Relaxed structures: Fe4Pt3Ni7

The amount of Co in Fe4Pt3Ni7 was varied, by putting it in place of one Fe atom (site 2 of 2) in cells of 28 and 14 atoms. In each cell the atoms and the lattice relaxed.

Co substituting for Fe (site 2 of 2) in Fe4Pt3Ni7 (P4/mmm), 12.5% Co, spin-polarized, relaxed in PBEsol:
28
Lattice="-2.5903 2.5903 0 -2.5903 -2.5903 0 2.5903 0 24.5732" pbc="T T T"
Pt -2.59 0 0.003
Pt 0 0 0.003
Ni -1.295 -1.295 1.86
Ni -1.295 1.295 1.86
Pt -2.59 0 3.716
Pt 0 0 3.717
Ni -1.295 -1.295 5.611
Ni -1.295 1.295 5.611
Fe -2.59 0 7.274
Fe 0 0 7.272
Ni -1.295 -1.295 8.958
Ni -1.295 1.295 8.958
Fe -2.59 0 10.61
Co 0 0 10.61
Ni -1.295 -1.295 12.263
Ni -1.295 1.295 12.263
Fe -2.59 0 13.95
Fe 0 0 13.95
Ni -1.295 -1.295 15.626
Ni -1.295 1.295 15.626
Fe -2.59 0 17.303
Fe 0 0 17.303
Ni -1.295 -1.295 18.97
Ni -1.295 1.295 18.97
Pt -2.59 0 20.863
Pt 0 0 20.862
Ni -1.295 -1.295 22.719
Ni -1.295 1.295 22.719

Co substituting for Fe (site 2 of 2) in Fe4Pt3Ni7 (P4/mmm), 25% Co, spin-polarized, relaxed in PBEsol:
14
Lattice="2.5842 0 0 0 2.5842 0 0 0 24.6183" pbc="T T T"
Pt 0 0 0.007
Ni 1.292 1.292 1.873
Pt 0 0 3.74
Ni 1.292 1.292 5.643
Fe 0 0 7.304
Ni 1.292 1.292 8.999
Co 0 0 10.63
Ni 1.292 1.292 12.259
Fe 0 0 13.962
Ni 1.292 1.292 15.639
Fe 0 0 17.319
Ni 1.292 1.292 18.992
Pt 0 0 20.893
Ni 1.292 1.292 22.759

Co substituting for Fe (site 2 of 2) in Fe4Pt3Ni7 (P4/mmm), 25% Co, spin-polarized, relaxed in HSE06 (doubtful):
14
Lattice="2.7129 0 0 0 2.7129 0 0 0 23.8632" pbc="T T T"
Pt 0 0 -0.001
Ni 1.356 1.356 1.83
Pt 0 0 3.653
Ni 1.356 1.356 5.468
Fe 0 0 7.059
Ni 1.356 1.356 8.622
Co 0 0 10.301
Ni 1.356 1.356 11.98
Fe 0 0 13.541
Ni 1.356 1.356 15.202
Fe 0 0 16.824
Ni 1.356 1.356 18.391
Pt 0 0 20.211
Ni 1.356 1.356 22.031
